Computed properties of Si5C4Ge (R3m)

The starting structure is that of Si (Fd-3m), with 1/10 of the Si replaced by Ge and 2/5 of the Si replaced by C in one ordered arrangement.

VASP relaxed the cell in rev-vdW-DF2, with PBE PAW potentials (C, Si, Ge_d), a 520 eV cutoff, Gaussian smearing of 0.1 eV.

Computing times, on virtual CPUs of a shared server
Method | k-points | One run
rev-vdW-DF2 (VASP) | 12×12×12 | 2.1 min on 16 CPUs
r2SCAN+rVV10 (VASP) | 12×12×12 | 18 min on 4 CPUs
One run is the wall time to compute the 10-atom cell from scratch, at fixed geometry with those k-points, plus any analysis of its bands, orbitals and charges, which differs between methods.

A machine-learned potential finds that this structure, once disturbed, distorts and gains at least 84 meV per atom. The density of states is a broadened average over interpolated bands, and can be 20% or more from the value at the Fermi level itself. The formation energy's elemental references include diamond-cubic C.

Method | Formation energy (eV/atom) | Volume per atom (Å³) | Density of states at E_F (states/eV per atom)
rev-vdW-DF2 | 0.447 | 12.43 | 0.22

It has no band gap in rev-vdW-DF2.

In rev-vdW-DF2 it is unstable against its elements.

The crystal is trigonal (R3m). Its primitive cell in JSON:
{"lattice_angstrom": [[1.4474, 2.5069, 0.0], [-1.4474, 2.5069, 0.0], [0.0, -1.6713, 17.1259]], "species": ["C", "C", "C", "C", "Si", "Si", "Si", "Si", "Si", "Ge"], "fractional": [[0.9648, 0.9648, 0.8944], [0.4962, 0.4962, 0.4885], [0.3482, 0.3482, 0.0446], [0.6906, 0.6906, 0.0717], [0.3106, 0.3106, 0.9318], [0.5332, 0.5332, 0.5996], [0.1496, 0.1496, 0.4489], [0.7293, 0.7293, 0.1878], [0.1023, 0.1023, 0.3068], [0.9253, 0.9253, 0.7759]]}